Relaxed structures: TaSiC2

In TaSiC2, one Ta atom in 8 (site 1 of 2) was replaced by Nb or Sb. All runs used one cell of 32 atoms, in which the atoms and the lattice relaxed.

Nb substituting for Ta (site 1 of 2) in TaSiC2 (P3m1), 1 in 8, relaxed in PBE (VASP):
{"group": "P3m1", "cell": {"a": 6.443, "c": 11.016}, "sites": [["C", "1a", 0, 0, 0.7504], ["C", "1b", "1/3", "2/3", 0.0216], ["C", "1b", "1/3", "2/3", 0.4745], ["C", "1c", "2/3", "1/3", 0.2479], ["C", "3d", 0.1667, 0.3334, 0.2479], ["C", "3d", 0.3334, 0.1667, 0.0217], ["C", "3d", 0.3342, 0.1671, 0.4743], ["C", "3d", 0.5, 0, 0.7493], ["Nb", "1a", 0, 0, 0.56], ["Si", "1b", "1/3", "2/3", 0.3], ["Si", "1c", "2/3", "1/3", 0.0715], ["Si", "3d", 0.1666, 0.3331, 0.0714], ["Si", "3d", 0.3333, 0.1667, 0.3], ["Ta", "1b", "1/3", "2/3", 0.8239], ["Ta", "3d", 0.3333, 0.1666, 0.8238], ["Ta", "3d", 0.5002, 0.0004, 0.559]]}

Sb substituting for Ta (site 1 of 2) in TaSiC2 (P3m1), 1 in 8, relaxed in PBE (VASP):
{"group": "P3m1", "cell": {"a": 6.431, "c": 11.107}, "sites": [["C", "1a", 0, 0, 0.7207], ["C", "1b", "1/3", "2/3", 0.0236], ["C", "1b", "1/3", "2/3", 0.4805], ["C", "1c", "2/3", "1/3", 0.2451], ["C", "3d", 0.1673, 0.3346, 0.2496], ["C", "3d", 0.3327, 0.1664, 0.0242], ["C", "3d", 0.357, 0.1785, 0.4687], ["C", "3d", 0.5051, 0.0102, 0.7559], ["Sb", "1a", 0, 0, 0.5322], ["Si", "1b", "1/3", "2/3", 0.3042], ["Si", "1c", "2/3", "1/3", 0.0712], ["Si", "3d", 0.1661, 0.3321, 0.0729], ["Si", "3d", 0.3368, 0.1684, 0.2969], ["Ta", "1b", "1/3", "2/3", 0.8293], ["Ta", "3d", 0.3099, 0.155, 0.8271], ["Ta", "3d", 0.5026, 0.0052, 0.5665]]}
